Relaxed structures: Ga3AlPSb3

The amount of Ge in Ga3AlPSb3 was varied, by putting it in place of one Ga atom (next to 2 P and 2 Sb) in cells of 32 and 16 atoms. In each cell the atoms and the lattice relaxed.

Ge substituting for Ga (next to 2 P and 2 Sb) in Ga3AlPSb3 (Cm), 8.33% Ge, spin-polarized, relaxed in PBE (VASP):
32
Lattice="5.7692 -2.1611 7.2647 7.0559 6.4846 -0.0033 -8.3418 2.1611 7.2714" pbc="T T T"
Ge 0.101 -0.002 0.214
P 0.612 2.255 1.354
Ga 2.969 2.179 1.796
Sb 3.832 4.323 3.109
Al -0.541 2.179 3.478
Al 6.514 4.309 3.47
Sb 0.006 0 4.987
Sb 7.059 2.163 5.003
Sb 0 4.327 5.004
Ga 2.644 0.019 5.451
Ga -4.427 2.158 5.471
Ga 2.628 4.322 5.456
Sb 3.222 2.171 6.885
Sb -3.841 4.313 6.893
Sb 10.267 4.32 6.858
Sb 3.214 6.478 6.88
Ga -1.213 0.003 7.447
Ga 5.849 2.228 7.455
Ga -1.212 4.262 7.457
P -0.662 2.127 8.632
P 6.411 4.363 8.624
P -0.67 6.39 8.621
Ga 1.696 2.152 9.065
Ga 8.77 4.33 9.078
Ga 1.69 6.469 9.06
Sb 2.547 0.005 10.383
Sb -4.535 2.164 10.358
Sb 2.544 4.315 10.364
Al -1.855 2.176 10.732
Al 5.219 4.309 10.726
Sb -1.289 0.001 12.237
Ga 1.359 4.298 12.716

Ge substituting for Ga (next to 2 P and 2 Sb) in Ga3AlPSb3 (Cm), 16.7% Ge, relaxed in PBE (VASP):
16
Lattice="-7.025 -2.1769 0.0092 1.2872 4.3524 -7.2609 1.2918 -4.3703 -7.2709" pbc="T T T"
Ge -4.311 -2.187 -14.284
Sb -0.663 -2.201 -11.453
Sb -4.47 -2.202 -9.535
Ga -1.834 -2.184 -9.09
Ga -1.815 2.164 -9.048
Sb -1.236 -4.359 -7.666
Sb -1.258 -0.024 -7.652
Ga -5.666 -2.191 -7.057
P -5.114 -4.283 -5.895
P -5.14 -0.081 -5.909
Ga -2.751 -4.344 -5.458
Ga -2.784 -0.022 -5.47
Sb -1.925 -2.173 -4.153
Al -6.275 -4.358 -3.781
Al -6.305 -0.007 -3.795
Sb -5.737 -2.177 -2.281
